LiBiO3 (C2/c)

This crystal was modelled from LiNbO3 (C2/c) by replacing Nb by Bi.

Method
We optimised the atoms and lattice with plane-wave PBE in ABINIT, keeping the symmetry. We then ran the hybrid PBE0@PBE (GPAW) and mBJ (VASP) on the result. For comparison we relaxed it with the machine-learned potential MACE-MPA-0.

Computing times, on virtual CPUs of a shared server
Method | k-points | One run
PBE (ABINIT) | 4×4×2 | 9.1 min on 12 CPUs
mBJ (VASP) | 4×4×2 | not given
PBE0@PBE (GPAW) | 2×2×1 | not given
MACE-MPA-0 | n/a | under 1 s on 1 CPU
One run is the wall time to compute the 20-atom cell from scratch, at fixed geometry with those k-points, plus any analysis of its bands, orbitals and charges, which differs between methods.

Spin-orbit coupling is left out of the properties listed below, though the crystal holds Bi.

Properties
Band gap (eV): PBE gives 0.93, PBE0@PBE gives 2.81, mBJ gives 1.90
Formation energy (eV/atom): PBE gives −1.115, MACE-MPA-0 gives −1.336
Volume per atom (Å³): PBE gives 14.25, MACE-MPA-0 gives 14.05
Harmonic-mean electron mass (m_e): mBJ gives 0.593

In PBE the gap is nearly direct; the valence edge is mainly O p. LDA in the program VASP disagrees on the harmonic-mean electron mass, giving 0.357 m_e. Local-orbital PBE in the program PySCF disagrees on the harmonic-mean electron mass, giving 0.376 m_e.

Stability
At 0 K, MACE-MPA-0 finds it unstable, with imaginary vibration at the zone centre (down to 45i cm⁻¹).

Structure
The crystal is monoclinic, C2/c (No. 15), with a = 5.955 Å, b = 9.345 Å, c = 10.293 Å, β = 95.8°. Its sites are Li 4e (0, 0.631, 1/4), 4e (0, 0.262, 1/4); O 8f (0.085, 0.084, 0.1061), 8f (0.060, 0.452, 0.1254), 8f (0.308, 0.247, 0.3704); Bi 8f (0.246, 0.074, 0.5020). Bi has 6 O at 2.11 to 2.17 Å.